Crystal record: Na2BiSbO4 (C2)

Na2BiSbO4 was modelled from NaBiO2 (C2/c) by replacing 50% of the Bi by Sb in an ordered pattern.

Structure relaxed by PBE in the program VASP. Also run on that structure: the hybrid HSE06 (VASP) and r2SCAN (VASP). Relaxed separately: the machine-learned potential MACE-MPA-0.

Computing times, on virtual CPUs of a shared server
Method | k-points | One run
PBE (VASP) | 6×6×6 | 2 min on 1 CPU
r2SCAN (VASP) | 6×6×6 | 2.8 min on 2 CPUs
HSE06 (VASP) | 3×3×3 | 3.1 min on 4 CPUs
MACE-MPA-0 | n/a | under 1 s on 1 CPU
One run is the wall time to compute the 8-atom cell from scratch, at fixed geometry with those k-points, plus any analysis of its bands, orbitals and charges, which differs between methods.

Spin-orbit coupling is left out of the properties listed below, though the crystal holds Bi.

Monoclinic, C2 (No. 5), with a = 7.519 Å, b = 7.507 Å, c = 5.814 Å, β = 128.4°
O 4c (0.207, 0.061, 0.006), 4c (0.294, 0.427, 0.513)
Na 2b (0, 0.632, 1/2), 2a (0, 0.386, 0)
Sb 2a (0, 0.890, 0)
Bi 2b (0, 0.116, 1/2)

Na has 6 O at 2.35 to 2.88 Å; Bi has 4 O at 2.14 to 2.36 Å; Sb has 4 O at 2.00 to 2.25 Å.

Band gap (eV): PBE gives 1.20, HSE06 gives 2.05, r2SCAN gives 1.50
Formation energy (eV/atom): PBE gives −1.450, MACE-MPA-0 gives −1.586
Volume per atom (Å³): PBE gives 16.07, MACE-MPA-0 gives 16.10
Bulk modulus (GPa): PBE gives 36, MACE-MPA-0 gives 37
Harmonic-mean electron mass (m_e): PBE gives 0.440, r2SCAN gives 0.434
Harmonic-mean hole mass (m_e): PBE gives 1.03, r2SCAN gives 1.05
Shear modulus (GPa): PBE gives 21, MACE-MPA-0 gives 22
Debye temperature from elasticity (K): PBE gives 252, MACE-MPA-0 gives 260

In PBE the gap is direct; the valence edge is mainly O p; the conduction edge is mainly Bi p, O p and Sb p.

At 0 K, PBE finds no imaginary vibration at the zone centre.